Crystal record: HfZr3N4 (Cmmm)

HfZr3N4 was built from HfTi3N4 (Cmmm; itself made from TiN by substitution) by replacing Ti by Zr.

PBE: plane-wave DFT (VASP), gave the structure
SevenNet-0: machine-learned potential, relaxed for itself

Computing times, on virtual CPUs of a shared server
Method | k-points | One run
PBE (VASP) | 7×7×12 | 98 s on 2 CPUs
r2SCAN (VASP) | 7×7×12 | 2.4 min on 6 CPUs
SevenNet-0 | n/a | under 1 s on 1 CPU
One run is the wall time to compute the 8-atom cell from scratch, at fixed geometry with those k-points, plus any analysis of its bands, orbitals and charges, which differs between methods.

The density of states is a broadened average over interpolated bands, and can be 20% or more from the value at the Fermi level itself.

Property | PBE | SevenNet-0
Formation energy (eV/atom) | −1.765 | −1.732
Volume per atom (Å³) | 12.02 | 12.15
Bulk modulus (GPa) | n/a | 267
Density of states at E_F (states/eV per atom) | 0.33 | n/a
Highest phonon at Γ (cm⁻¹) | n/a | 482

It has no band gap in PBE, and the states at the Fermi level are mainly Zr d. Local-orbital vdW-DF-C09 in the program SIESTA disagrees on the formation energy, giving −2.255 eV/atom.

At 0 K, local-orbital vdW-DF-C09 in the program SIESTA finds no imaginary vibration at the zone centre.

The crystal is orthorhombic (Cmmm). Its primitive cell in POSCAR format:
HfZr3N4
1.0
3.2425 -4.581 0
3.2425 4.581 0
0 0 3.2378
N Zr Hf
4 3 1
Direct
0.7539 0.2461 0
0.7578 0.7578 0.5
0.2422 0.2422 0.5
0.2461 0.7539 0
0 0.5 0.5
0.5 0 0.5
0.5 0.5 0
0 0 0